Relaxed structures: CaBiS2F

The amount of Br in a sheet of CaBiS2F was varied, by putting it in place of one S atom (4-fold site) in cells of 20 and 10 atoms. In each cell the atoms and the in-plane lattice relaxed.

A sheet of CaBiS2F, relaxed in r2SCAN (VASP):
10
Lattice="3.9338 0 0 0 3.9338 0 0 0 23.816" pbc="T T F"
S 0 1.967 6.52
Bi 1.967 0 6.903
S 1.967 0 9.389
Ca 0 1.967 10.586
F 0 0 11.908
F 1.967 1.967 11.908
Ca 1.967 0 13.23
S 0 1.967 14.427
Bi 0 1.967 16.913
S 1.967 0 17.296

A sheet of CaBiS2F, relaxed in PBE (GPAW):
10
Lattice="3.9461 0 0 0 3.9461 0 0 0 23.816" pbc="T T F"
S 0 1.973 6.383
Bi 1.973 0 6.834
S 1.973 0 9.344
Ca 0 1.973 10.566
F 0 0 11.908
F 1.973 1.973 11.908
Ca 1.973 0 13.25
S 0 1.973 14.472
Bi 0 1.973 16.982
S 1.973 0 17.433

A sheet of CaBiS2F, relaxed in WC (SIESTA):
10
Lattice="3.9218 0 0 0 3.9218 0 0 0 23.816" pbc="T T F"
S 0 1.961 6.446
Bi 1.961 0 6.922
S 1.961 0 9.449
Ca 0 1.961 10.597
F 0 0 11.908
F 1.961 1.961 11.908
Ca 1.961 0 13.219
S 0 1.961 14.367
Bi 0 1.961 16.894
S 1.961 0 17.37

Br substituting for S (4-fold site) in a sheet of CaBiS2F, 12.5% Br, relaxed in r2SCAN (VASP):
20
Lattice="-3.9137 3.9137 0 -3.9137 -3.9137 0 0 0 23.816" pbc="T T F"
S -3.914 -1.957 6.345
S -3.914 1.957 6.345
Bi -5.871 0 6.814
Bi -1.957 0 6.81
S -5.871 0 9.31
S -1.957 0 9.304
Ca -3.914 -1.957 10.521
Ca -3.914 1.957 10.521
F -1.957 -1.954 11.847
F -3.911 0 11.847
F -0.003 0 11.847
F -1.957 1.954 11.847
Ca -5.871 0 13.14
Ca -1.957 0 13.209
S -3.914 -1.957 14.407
S -3.914 1.957 14.407
Bi -3.914 -1.957 16.906
Bi -3.914 1.957 16.906
S -1.957 0 17.125
Br -5.871 0 18.701

Br substituting for S (4-fold site) in a sheet of CaBiS2F, 12.5% Br, relaxed in PBE (GPAW):
20
Lattice="-3.9278 3.9278 0 -3.9278 -3.9278 0 0 0 23.816" pbc="T T F"
S -3.928 -1.964 6.205
S -3.928 1.964 6.205
Bi -1.964 0 6.749
Bi -5.892 0 6.751
S -5.892 0 9.27
S -1.964 0 9.267
Ca -3.928 -1.964 10.505
Ca -3.928 1.964 10.505
F -1.964 -1.962 11.849
F -3.926 0 11.849
F -0.002 0 11.849
F -1.964 1.962 11.849
Ca -5.892 0 13.162
Ca -1.964 0 13.227
S -3.928 -1.964 14.453
S -3.928 1.964 14.453
Bi -3.928 -1.964 16.973
Bi -3.928 1.964 16.973
S -1.964 0 17.311
Br -5.892 0 18.756

Br substituting for S (4-fold site) in a sheet of CaBiS2F, 12.5% Br, relaxed in WC (SIESTA):
20
Lattice="-3.8968 3.8968 0 -3.8968 -3.8968 0 0 0 23.816" pbc="T T F"
S -3.897 -1.948 6.24
S -3.897 1.948 6.24
Bi -5.845 0 6.83
Bi -1.948 0 6.828
S -5.845 0 9.368
S -1.948 0 9.365
Ca -3.897 -1.948 10.537
Ca -3.897 1.948 10.537
F -1.948 -1.946 11.853
F -3.895 0 11.853
F -0.002 0 11.853
F -1.948 1.946 11.853
Ca -5.845 0 13.142
Ca -1.948 0 13.194
S -3.897 -1.948 14.357
S -3.897 1.948 14.357
Bi -3.897 -1.948 16.897
Bi -3.897 1.948 16.897
S -1.948 0 17.319
Br -5.845 0 18.641

Br substituting for S (4-fold site) in a sheet of CaBiS2F, 25% Br, relaxed in r2SCAN (VASP):
10
Lattice="3.8559 0 0 0 3.9134 0 0 0 23.816" pbc="T T F"
S 3.64 1.57 6.311
Bi 1.712 3.527 6.759
S 1.712 3.527 9.253
Ca 3.64 1.57 10.475
F 1.712 1.57 11.8
F 3.64 3.527 11.816
Ca 1.712 3.527 13.127
S 3.64 1.57 14.498
Bi 3.64 3.527 16.519
Br 3.64 1.57 18.616

Br substituting for S (4-fold site) in a sheet of CaBiS2F, 25% Br, relaxed in PBE (GPAW):
10
Lattice="3.8777 0 0 0 3.9323 0 0 0 23.816" pbc="T T F"
S 3.661 1.578 6.202
Bi 1.722 3.544 6.708
S 1.722 3.544 9.225
Ca 3.661 1.578 10.467
F 1.722 1.578 11.807
F 3.661 3.544 11.828
Ca 1.722 3.544 13.152
S 3.661 1.578 14.54
Bi 3.661 3.544 16.566
Br 3.661 1.578 18.678

Br substituting for S (4-fold site) in a sheet of CaBiS2F, 25% Br, relaxed in WC (SIESTA):
10
Lattice="3.8313 0 0 0 3.9039 0 0 0 23.816" pbc="T T F"
S 3.617 1.567 6.221
Bi 1.701 3.519 6.786
S 1.701 3.519 9.321
Ca 3.617 1.567 10.499
F 1.701 1.567 11.812
F 3.617 3.519 11.832
Ca 1.701 3.519 13.128
S 3.617 1.567 14.462
Bi 3.617 3.519 16.503
Br 3.617 1.567 18.611
